Tetragonal Nb2CrRh from first principles

This crystal was built from Ti2CrRh (P4/mmm) by replacing Ti by Nb.

We optimised the atoms and lattice with plane-wave PBEsol in VASP, keeping the symmetry. We then ran mTASK (VASP) on the result. For comparison we relaxed it with the machine-learned potential PET-OMat-S.

Computing times, on virtual CPUs of a shared Intel Xeon server
Method | k-points | One run
PBEsol (VASP) | 13×13×6 | not given
r2SCAN (Quantum ESPRESSO) | 13×13×6 | 4.1 min on 6 CPUs
r2SCAN+SOC (VASP) | 13×13×6 | not given
mTASK (VASP) | 13×13×6 | not given
RPA@r2SCAN (VASP) | n/a | not given
PET-OMat-S | n/a | under 1 s on 1 CPU
One run is the wall time to compute the 4-atom cell from scratch, at fixed geometry with those k-points, plus any analysis of its bands, orbitals and charges, which differs between methods. The RPA's time for a cell covers about twenty starts of its program, on the primitive cell and several k-meshes, which count as one run.

The properties listed below are for a state with no moment on Cr. The Fermi velocity is from interpolated bands, which at times puts it 10 to 20% too low. mTASK is a more strongly nonlocal form of the meta-GGA TASK, made for the gaps of low-dimensional materials. The density of states is a broadened average over interpolated bands, and can be 20% or more from the value at the Fermi level itself.

The crystal is tetragonal (P4/mmm). Its primitive cell in JSON:
{"lattice_angstrom": [[3.084, 0.0, 0.0], [0.0, 3.084, 0.0], [0.0, 0.0, 6.2811]], "species": ["Nb", "Nb", "Cr", "Rh"], "fractional": [[0.0, 0.0, 0.2336], [0.0, 0.0, 0.7664], [0.5, 0.5, 0.0], [0.5, 0.5, 0.5]]}

At 0 K, PET-OMat-S finds no imaginary vibration in a supercell of 16 atoms. The RPA's numerical error is about 5 meV per atom in a crystal with a clear gap and 15 in one without, or at times three times that, so it doesn't resolve smaller differences. Its formation energies count from magnetic elements whose own energies can be 0.1 to 0.2 eV per atom off. In RPA@r2SCAN (VASP), at the PBEsol geometry and so with some strain energy, this crystal's formation energy from the elements is −0.181 eV/atom.

Property | PBEsol | PET-OMat-S | mTASK
Formation energy (eV/atom) | −0.181 | −0.161 | n/a
Volume per atom (Å³) | 14.93 | 15.57 | n/a
Bulk modulus (GPa) | n/a | 206 | n/a
Density of states at E_F (states/eV per atom) | 0.78 | n/a | 0.67
Mean Fermi velocity (10⁵ m/s) | 3.6 | n/a | 4.2

It has no band gap in PBEsol, and the states at the Fermi level are mainly Nb d and Rh d.